Relaxed structures: Ta2NbN3

One point defect at a time was put into Ta2NbN3: Nb vacancy; Ta vacancy; B interstitial. The perfect cell has 48 atoms. Its lattice was held, and the atoms relaxed.

A neutral Nb vacancy in Ta2NbN3 (P63/mmc), 48-atom cell, relaxed in r2SCAN:
{"group": "P-3m1", "cell": {"a": 5.823, "c": 17.622}, "sites": [["N", "2d", "1/3", "2/3", 0.2496], ["N", "2d", "1/3", "2/3", 0.5854], ["N", "2d", "1/3", "2/3", 0.9148], ["N", "6i", 0.1656, 0.3311, 0.7527], ["N", "6i", 0.1666, 0.3332, 0.4135], ["N", "6i", 0.1714, 0.3428, 0.0839], ["Nb", "1b", 0, 0, 0.5], ["Nb", "3e", 0, 0.5, 0], ["Nb", "3f", 0, 0.5, 0.5], ["Ta", "2c", 0, 0, 0.1572], ["Ta", "2c", 0, 0, 0.3304], ["Ta", "6i", 0.0029, 0.5015, 0.668], ["Ta", "6i", 0.004, 0.502, 0.1646]]}

A neutral Nb vacancy in Ta2NbN3 (P63/mmc), 48-atom cell, relaxed in PBEsol:
{"group": "P-3m1", "cell": {"a": 5.793, "c": 17.528}, "sites": [["N", "2d", "1/3", "2/3", 0.2493], ["N", "2d", "1/3", "2/3", 0.5851], ["N", "2d", "1/3", "2/3", 0.9158], ["N", "6i", 0.1657, 0.3313, 0.7521], ["N", "6i", 0.1665, 0.3331, 0.4144], ["N", "6i", 0.1715, 0.343, 0.0837], ["Nb", "1b", 0, 0, 0.5], ["Nb", "3e", 0, 0.5, 0], ["Nb", "3f", 0, 0.5, 0.5], ["Ta", "2c", 0, 0, 0.1578], ["Ta", "2c", 0, 0, 0.3308], ["Ta", "6i", 0.0015, 0.5007, 0.6678], ["Ta", "6i", 0.0026, 0.5013, 0.1646]]}

A neutral Ta vacancy in Ta2NbN3 (P63/mmc), 48-atom cell, relaxed in r2SCAN:
{"group": "P3m1", "cell": {"a": 5.823, "c": 17.622}, "sites": [["N", "1b", "1/3", "2/3", 0.2491], ["N", "1b", "1/3", "2/3", 0.5844], ["N", "1b", "1/3", "2/3", 0.9157], ["N", "1c", "2/3", "1/3", 0.0864], ["N", "1c", "2/3", "1/3", 0.4136], ["N", "1c", "2/3", "1/3", 0.7508], ["N", "3d", 0.1652, 0.3303, 0.4115], ["N", "3d", 0.1666, 0.3331, 0.7513], ["N", "3d", 0.1722, 0.3443, 0.0867], ["N", "3d", 0.3319, 0.166, 0.9172], ["N", "3d", 0.3334, 0.1667, 0.5839], ["N", "3d", 0.3445, 0.1723, 0.2491], ["Nb", "1a", 0, 0, 0.0106], ["Nb", "1a", 0, 0, 0.4964], ["Nb", "3d", 0.0022, 0.5011, 0.4983], ["Nb", "3d", 0.0036, 0.5018, 0.0027], ["Ta", "1a", 0, 0, 0.3232], ["Ta", "1a", 0, 0, 0.6664], ["Ta", "1a", 0, 0, 0.8367], ["Ta", "3d", 0, 0.5, 0.6664], ["Ta", "3d", 0.0014, 0.5007, 0.1664], ["Ta", "3d", 0.5009, 0.0018, 0.8352], ["Ta", "3d", 0.5021, 0.0041, 0.3313]]}

A neutral Ta vacancy in Ta2NbN3 (P63/mmc), 48-atom cell, relaxed in PBEsol:
{"group": "P3m1", "cell": {"a": 5.793, "c": 17.528}, "sites": [["N", "1b", "1/3", "2/3", 0.2491], ["N", "1b", "1/3", "2/3", 0.5838], ["N", "1b", "1/3", "2/3", 0.9164], ["N", "1c", "2/3", "1/3", 0.0856], ["N", "1c", "2/3", "1/3", 0.4143], ["N", "1c", "2/3", "1/3", 0.7508], ["N", "3d", 0.1653, 0.3306, 0.4128], ["N", "3d", 0.1665, 0.3331, 0.7511], ["N", "3d", 0.172, 0.3439, 0.0857], ["N", "3d", 0.3319, 0.1659, 0.9174], ["N", "3d", 0.3333, 0.1666, 0.5835], ["N", "3d", 0.344, 0.172, 0.2493], ["Nb", "1a", 0, 0, 0.0096], ["Nb", "1a", 0, 0, 0.4968], ["Nb", "3d", 0.0014, 0.5007, 0.4984], ["Nb", "3d", 0.0028, 0.5014, 0.0025], ["Ta", "1a", 0, 0, 0.3242], ["Ta", "1a", 0, 0, 0.6663], ["Ta", "1a", 0, 0, 0.8364], ["Ta", "3d", 0, 0.5, 0.6664], ["Ta", "3d", 0.0008, 0.5004, 0.1664], ["Ta", "3d", 0.5005, 0.0011, 0.8351], ["Ta", "3d", 0.5016, 0.0031, 0.3315]]}

A neutral B interstitial in Ta2NbN3 (P63/mmc), 48-atom cell, relaxed in r2SCAN:
{"group": "P3m1", "cell": {"a": 5.823, "c": 17.622}, "sites": [["B", "1a", 0, 0, 0.4177], ["N", "1a", 0, 0, 0.2481], ["N", "1a", 0, 0, 0.589], ["N", "1a", 0, 0, 0.9158], ["N", "1b", "1/3", "2/3", 0.0851], ["N", "1b", "1/3", "2/3", 0.4161], ["N", "1b", "1/3", "2/3", 0.752], ["N", "3d", 0.3161, 0.158, 0.4161], ["N", "3d", 0.3338, 0.1669, 0.7523], ["N", "3d", 0.3339, 0.1669, 0.0845], ["N", "3d", 0.5, 0, 0.9157], ["N", "3d", 0.5004, 0.0007, 0.5889], ["N", "3d", 0.5007, 0.0014, 0.2473], ["Nb", "1c", "2/3", "1/3", 0.5031], ["Nb", "1c", "2/3", "1/3", 0.9999], ["Nb", "3d", 0.1672, 0.3344, 0], ["Nb", "3d", 0.1731, 0.3462, 0.5055], ["Ta", "1c", "2/3", "1/3", 0.1653], ["Ta", "1c", "2/3", "1/3", 0.3321], ["Ta", "1c", "2/3", "1/3", 0.669], ["Ta", "1c", "2/3", "1/3", 0.8352], ["Ta", "3d", 0.165, 0.3299, 0.165], ["Ta", "3d", 0.1654, 0.3308, 0.6695], ["Ta", "3d", 0.1669, 0.3338, 0.8352], ["Ta", "3d", 0.1733, 0.3466, 0.3298]]}

A neutral B interstitial in Ta2NbN3 (P63/mmc), 48-atom cell, relaxed in PBEsol:
{"group": "P3m1", "cell": {"a": 5.793, "c": 17.528}, "sites": [["B", "1a", 0, 0, 0.4178], ["N", "1a", 0, 0, 0.2478], ["N", "1a", 0, 0, 0.5883], ["N", "1a", 0, 0, 0.9163], ["N", "1b", "1/3", "2/3", 0.0841], ["N", "1b", "1/3", "2/3", 0.4163], ["N", "1b", "1/3", "2/3", 0.752], ["N", "3d", 0.3213, 0.1606, 0.4168], ["N", "3d", 0.3337, 0.1668, 0.7521], ["N", "3d", 0.3337, 0.1669, 0.0841], ["N", "3d", 0.5, 0, 0.9163], ["N", "3d", 0.5004, 0.0009, 0.5878], ["N", "3d", 0.5006, 0.0013, 0.2481], ["Nb", "1c", "2/3", "1/3", 0.0001], ["Nb", "1c", "2/3", "1/3", 0.5027], ["Nb", "3d", 0.1668, 0.3336, 0.0001], ["Nb", "3d", 0.1721, 0.3441, 0.5051], ["Ta", "1c", "2/3", "1/3", 0.1655], ["Ta", "1c", "2/3", "1/3", 0.3327], ["Ta", "1c", "2/3", "1/3", 0.6687], ["Ta", "1c", "2/3", "1/3", 0.8351], ["Ta", "3d", 0.166, 0.332, 0.6692], ["Ta", "3d", 0.166, 0.332, 0.1651], ["Ta", "3d", 0.1668, 0.3336, 0.8352], ["Ta", "3d", 0.1718, 0.3436, 0.3302]]}
